Relaxed structures: S

The crystal structure of S was changed from P3221 to C2/m, P3121, Pmc21 or R-3m. The composition was held, and the atoms and the lattice relaxed within each structure's symmetry.

S (P3221), unstable to distortion according to a learned potential, relaxed in PBE+D3(BJ) (GPAW):
{"group": "P3_221", "cell": {"a": 4.27, "c": 4.433}, "sites": [["S", "3a", 0, 0.1994, "1/3"]]}

S (C2/m), unstable to distortion according to a learned potential, relaxed in PBE+D3(BJ) (GPAW):
{"group": "C2/m", "cell": {"a": 6.322, "b": 3.463, "c": 4.694, "beta": 93.93}, "sites": [["S", "2a", 0, 0, 0], ["S", "4i", 0.2031, 0.5, 0.6496]]}

S (P3121), relaxed in PBE+D3(BJ) (GPAW):
{"group": "P3_121", "cell": {"a": 4.269, "c": 4.432}, "sites": [["S", "3a", 0, 0.1995, "2/3"]]}

S (Pbam), unstable to distortion according to a learned potential, relaxed in PBE+D3(BJ) (GPAW):
{"group": "Pbam", "cell": {"a": 4.072, "b": 7.989, "c": 2.455}, "sites": [["S", "4h", 0.146, 0.8941, 0.5]]}

S (R-3m), relaxed in PBE+D3(BJ) (GPAW):
{"group": "R-3m", "cell": {"a": 3.567, "c": 4.474}, "sites": [["S", "3b", 0, 0, 0.5]]}
